Relaxed structures: ZrAuIn

Films of ZrAuIn with (11-20) faces were cut to different thicknesses. Each has the bulk's composition, and bare surfaces. The in-plane lattice was held at the bulk's, and all atoms relaxed.

The (11-20) surface of ZrAuIn (P63/mmc), 4.8 Å film, relaxed in r2SCAN:
12
Lattice="6.1065 0 0 0 8.3418 0 0 0 15.3895" pbc="T T F"
In 0 4.171 6.131
In 3.053 4.171 6.131
Au 1.527 1.305 6.31
Au 4.58 7.036 6.31
Zr 4.58 1.477 6.841
Zr 1.527 6.865 6.841
Zr 1.527 2.694 8.549
Zr 4.58 5.648 8.549
Au 4.58 2.865 9.079
Au 1.527 5.476 9.079
In 0 0 9.259
In 3.053 0 9.259

The (11-20) surface of ZrAuIn (P63/mmc), 4.8 Å film, relaxed in PBEsol:
12
Lattice="6.0544 0 0 0 8.2776 0 0 0 15.3895" pbc="T T F"
In 0 4.139 6.175
In 3.027 4.139 6.175
Au 1.514 1.295 6.325
Au 4.541 6.983 6.325
Zr 4.541 1.461 6.844
Zr 1.514 6.817 6.844
Zr 1.514 2.678 8.545
Zr 4.541 5.6 8.545
Au 4.541 2.844 9.064
Au 1.514 5.433 9.064
In 0 0 9.214
In 3.027 0 9.214

The (11-20) surface of ZrAuIn (P63/mmc), 7.2 Å film, relaxed in r2SCAN:
18
Lattice="6.1065 0 0 0 8.3418 0 0 0 17.7789" pbc="T T F"
In 0 4.171 6.248
In 3.053 4.171 6.248
Au 1.527 1.512 6.4
Au 4.58 6.83 6.4
Zr 4.58 1.376 6.672
Zr 1.527 6.965 6.672
In 0 0 8.889
In 3.053 0 8.889
Zr 1.527 2.682 8.889
Au 4.58 2.941 8.889
Au 1.527 5.401 8.889
Zr 4.58 5.66 8.889
Zr 4.58 1.376 11.107
Zr 1.527 6.965 11.107
Au 1.527 1.512 11.379
Au 4.58 6.83 11.379
In 0 4.171 11.531
In 3.053 4.171 11.531

The (11-20) surface of ZrAuIn (P63/mmc), 7.2 Å film, relaxed in PBEsol:
18
Lattice="6.0544 0 0 0 8.2776 0 0 0 17.7789" pbc="T T F"
In 0 4.139 6.323
In 3.027 4.139 6.323
Au 1.514 1.508 6.406
Au 4.541 6.769 6.406
Zr 4.541 1.331 6.672
Zr 1.514 6.947 6.672
In 0 0 8.889
In 3.027 0 8.889
Zr 1.514 2.671 8.889
Au 4.541 2.891 8.889
Au 1.514 5.387 8.889
Zr 4.541 5.607 8.889
Zr 4.541 1.331 11.107
Zr 1.514 6.947 11.107
Au 1.514 1.508 11.373
Au 4.541 6.769 11.373
In 0 4.139 11.456
In 3.027 4.139 11.456

The (11-20) surface of ZrAuIn (P63/mmc), 9.6 Å film, relaxed in r2SCAN:
24
Lattice="6.1065 0 0 0 8.3418 0 0 0 20.1684" pbc="T T F"
Au 1.527 1.608 6.136
Au 4.58 6.734 6.136
In 0 4.171 6.266
In 3.053 4.171 6.266
Zr 4.58 1.152 6.734
Zr 1.527 7.189 6.734
Zr 1.527 2.658 8.647
Zr 4.58 5.684 8.647
Au 4.58 2.819 8.93
Au 1.527 5.523 8.93
In 0 0 9.14
In 3.053 0 9.14
In 0 4.171 11.028
In 3.053 4.171 11.028
Au 1.527 1.352 11.238
Au 4.58 6.99 11.238
Zr 4.58 1.513 11.522
Zr 1.527 6.829 11.522
Zr 1.527 3.019 13.435
Zr 4.58 5.323 13.435
In 0 0 13.903
In 3.053 0 13.903
Au 4.58 2.563 14.032
Au 1.527 5.779 14.032

The (11-20) surface of ZrAuIn (P63/mmc), 9.6 Å film, relaxed in PBEsol:
24
Lattice="6.0544 0 0 0 8.2776 0 0 0 20.1684" pbc="T T F"
Au 1.514 1.596 6.185
Au 4.541 6.682 6.185
In 0 4.139 6.332
In 3.027 4.139 6.332
Zr 4.541 1.143 6.751
Zr 1.514 7.134 6.751
Zr 1.514 2.642 8.682
Zr 4.541 5.635 8.682
Au 4.541 2.797 8.935
Au 1.514 5.481 8.935
In 0 0 9.129
In 3.027 0 9.129
In 0 4.139 11.039
In 3.027 4.139 11.039
Au 1.514 1.342 11.233
Au 4.541 6.935 11.233
Zr 4.541 1.497 11.486
Zr 1.514 6.781 11.486
Zr 1.514 2.995 13.418
Zr 4.541 5.282 13.418
In 0 0 13.836
In 3.027 0 13.836
Au 4.541 2.543 13.984
Au 1.514 5.734 13.984
